Relaxed structures: SrAuZn3

Films of SrAuZn3 with (100) faces were cut to different thicknesses. Each has the bulk's composition, and bare surfaces. The in-plane lattice was held at the bulk's, and all atoms relaxed.

SrAuZn3 (I4mm), relaxed in PBEsol:
{"group": "I4mm", "cell": {"a": 4.27, "c": 11.031}, "sites": [["Au", "2a", 0, 0, 0.6129], ["Sr", "2a", 0, 0, 0.9997], ["Zn", "2a", 0, 0, 0.3787], ["Zn", "4b", 0, 0.5, 0.252]]}

SrAuZn3 (I4mm), relaxed in r2SCAN+SOC:
{"group": "I4mm", "cell": {"a": 4.316, "c": 11.018}, "sites": [["Au", "2a", 0, 0, 0.6141], ["Sr", "2a", 0, 0, 0.0002], ["Zn", "2a", 0, 0, 0.3778], ["Zn", "4b", 0, 0.5, 0.2516]]}

The (100) surface of SrAuZn3 (I4mm), 4.3 Å film, relaxed in r2SCAN:
10
Lattice="11.0733 0 0 0 4.3154 0 0 0 15.1351" pbc="T T F"
Zn 9.82 2.158 6.281
Zn 8.528 0 6.488
Sr 5.381 2.158 6.531
Au 1.226 2.158 6.784
Zn 2.675 0 6.91
Zn 8.212 2.158 8.225
Au 6.763 0 8.351
Sr 10.918 0 8.605
Zn 2.991 2.158 8.647
Zn 4.283 0 8.854

The (100) surface of SrAuZn3 (I4mm), 4.3 Å film, relaxed in PBEsol:
10
Lattice="11.0312 0 0 0 4.2701 0 0 0 15.1351" pbc="T T F"
Zn 9.796 2.135 6.275
Zn 8.484 0 6.48
Sr 5.349 2.135 6.563
Au 1.228 2.135 6.78
Zn 2.668 0 6.916
Zn 8.183 2.135 8.219
Au 6.743 0 8.356
Sr 10.864 0 8.572
Zn 2.969 2.135 8.655
Zn 4.281 0 8.86

The (100) surface of SrAuZn3 (I4mm), 4.3 Å film, relaxed in r2SCAN+SOC:
10
Lattice="11.0173 0 0 0 4.3161 0 0 0 15.1351" pbc="T T F"
Zn 9.795 2.158 6.269
Zn 8.492 0 6.439
Sr 5.322 2.158 6.521
Au 1.234 2.158 6.834
Zn 2.648 0 6.931
Zn 8.157 2.158 8.204
Au 6.743 0 8.301
Sr 10.83 0 8.614
Zn 2.983 2.158 8.696
Zn 4.286 0 8.866

The (100) surface of SrAuZn3 (I4mm), 6.4 Å film, relaxed in r2SCAN:
15
Lattice="11.0733 0 0 0 4.3154 0 0 0 17.2702" pbc="T T F"
Zn 2.753 0 6.547
Au 1.266 2.158 6.526
Sr 5.517 2.158 6.524
Zn 9.765 2.158 6.51
Zn 8.372 0 6.742
Sr 0.092 0 8.635
Zn 4.137 0 8.635
Au 6.653 0 8.635
Zn 2.849 2.158 8.635
Zn 8.278 2.158 8.635
Zn 8.372 0 10.528
Zn 2.753 0 10.723
Au 1.266 2.158 10.744
Sr 5.517 2.158 10.746
Zn 9.765 2.158 10.76

The (100) surface of SrAuZn3 (I4mm), 6.4 Å film, relaxed in PBEsol:
15
Lattice="11.0312 0 0 0 4.2701 0 0 0 17.2702" pbc="T T F"
Au 1.254 2.135 6.543
Zn 9.736 2.135 6.502
Zn 2.718 0 6.594
Sr 5.497 2.135 6.563
Zn 8.342 0 6.73
Sr 0.072 0 8.635
Zn 4.148 0 8.635
Au 6.649 0 8.635
Zn 2.838 2.135 8.635
Zn 8.26 2.135 8.635
Zn 8.342 0 10.54
Zn 2.718 0 10.676
Au 1.254 2.135 10.727
Sr 5.497 2.135 10.708
Zn 9.736 2.135 10.769

The (100) surface of SrAuZn3 (I4mm), 6.4 Å film, relaxed in r2SCAN+SOC:
15
Lattice="11.0173 0 0 0 4.3161 0 0 0 17.2702" pbc="T T F"
Au 1.272 2.158 6.527
Sr 5.484 2.158 6.535
Zn 9.726 2.158 6.504
Zn 2.713 0 6.553
Zn 8.336 0 6.745
Sr 0.089 0 8.635
Zn 4.121 0 8.635
Au 6.628 0 8.635
Zn 2.833 2.158 8.635
Zn 8.23 2.158 8.635
Zn 8.336 0 10.525
Zn 2.713 0 10.717
Au 1.272 2.158 10.743
Sr 5.484 2.158 10.735
Zn 9.726 2.158 10.766

The (100) surface of SrAuZn3 (I4mm), 8.5 Å film, relaxed in r2SCAN:
20
Lattice="11.0733 0 0 0 4.3154 0 0 0 19.4053" pbc="T T F"
Zn 9.835 2.158 6.45
Sr 5.395 2.158 6.525
Zn 2.768 0 6.597
Zn 8.398 0 6.629
Au 1.323 2.158 6.562
Au 6.703 0 8.538
Sr 0.063 0 8.635
Zn 8.283 2.158 8.557
Zn 4.167 0 8.72
Zn 2.788 2.158 8.81
Zn 8.325 0 10.596
Zn 9.704 2.158 10.686
Zn 2.746 0 10.848
Sr 5.6 2.158 10.771
Au 1.166 2.158 10.867
Au 6.86 0 12.843
Zn 2.862 2.158 12.776
Zn 8.305 2.158 12.809
Sr 10.932 0 12.88
Zn 4.298 0 12.956

The (100) surface of SrAuZn3 (I4mm), 8.5 Å film, relaxed in PBEsol:
20
Lattice="11.0312 0 0 0 4.2701 0 0 0 19.4053" pbc="T T F"
Zn 9.793 2.135 6.454
Zn 8.365 0 6.648
Au 1.301 2.135 6.572
Sr 5.384 2.135 6.579
Zn 2.747 0 6.661
Sr 0.047 0 8.631
Au 6.689 0 8.572
Zn 8.254 2.135 8.562
Zn 4.172 0 8.74
Zn 2.781 2.135 8.775
Zn 8.296 0 10.631
Zn 9.688 2.135 10.665
Zn 2.739 0 10.844
Au 1.173 2.135 10.834
Sr 5.562 2.135 10.775
Zn 8.263 2.135 12.744
Au 6.817 0 12.834
Sr 10.9 0 12.826
Zn 2.85 2.135 12.757
Zn 4.278 0 12.951

The (100) surface of SrAuZn3 (I4mm), 8.5 Å film, relaxed in r2SCAN+SOC:
20
Lattice="11.0173 0 0 0 4.3161 0 0 0 19.4053" pbc="T T F"
Sr 5.331 2.158 6.528
Zn 9.822 2.158 6.454
Zn 2.75 0 6.574
Au 1.351 2.158 6.588
Zn 8.39 0 6.652
Au 6.646 0 8.503
Zn 8.219 2.158 8.523
Sr 0.081 0 8.646
Zn 4.125 0 8.741
Zn 2.759 2.158 8.857
Zn 8.268 0 10.549
Zn 9.633 2.158 10.664
Sr 5.589 2.158 10.759
Zn 2.71 0 10.882
Au 1.137 2.158 10.902
Au 6.86 0 12.817
Zn 2.881 2.158 12.753
Zn 8.258 2.158 12.831
Sr 10.839 0 12.877
Zn 4.313 0 12.952
